Relaxed structures: BaSnO3

In BaSnO3, one Sn atom in 8 was replaced by V, Zr or Sb. All runs used one cell of 40 atoms, in which the atoms and the lattice relaxed.

BaSnO3 (Pm-3m), relaxed in PBE (VASP):
{"group": "Pm-3m", "cell": {"a": 4.179}, "sites": [["Ba", "1b", 0.5, 0.5, 0.5], ["O", "3d", 0, 0, 0.5], ["Sn", "1a", 0, 0, 0]]}

V substituting for Sn in BaSnO3 (Pm-3m), 1 in 8, spin-polarized, relaxed in PBE (VASP):
{"group": "Pm-3m", "cell": {"a": 8.313}, "sites": [["Ba", "8g", 0.2473, 0.2473, 0.2473], ["O", "6e", 0, 0, 0.2401], ["O", "6f", 0.2492, 0.5, 0.5], ["O", "12h", 0, 0.2489, 0.5], ["Sn", "1b", 0.5, 0.5, 0.5], ["Sn", "3c", 0, 0.5, 0.5], ["Sn", "3d", 0, 0, 0.5], ["V", "1a", 0, 0, 0]]}

Zr substituting for Sn in BaSnO3 (Pm-3m), 1 in 8, relaxed in PBE (VASP):
{"group": "Pm-3m", "cell": {"a": 8.369}, "sites": [["Ba", "8g", 0.2514, 0.2514, 0.2514], ["O", "6e", 0, 0, 0.2513], ["O", "6f", 0.2505, 0.5, 0.5], ["O", "12h", 0, 0.2507, 0.5], ["Sn", "1b", 0.5, 0.5, 0.5], ["Sn", "3c", 0, 0.5, 0.5], ["Sn", "3d", 0, 0, 0.5], ["Zr", "1a", 0, 0, 0]]}

Sb substituting for Sn in BaSnO3 (Pm-3m), 1 in 8, relaxed in PBE (VASP):
{"group": "Pm-3m", "cell": {"a": 8.389}, "sites": [["Ba", "8g", 0.2516, 0.2516, 0.2516], ["O", "6e", 0, 0, 0.2438], ["O", "6f", 0.2499, 0.5, 0.5], ["O", "12h", 0, 0.2491, 0.5], ["Sb", "1a", 0, 0, 0], ["Sn", "1b", 0.5, 0.5, 0.5], ["Sn", "3c", 0, 0.5, 0.5], ["Sn", "3d", 0, 0, 0.5]]}
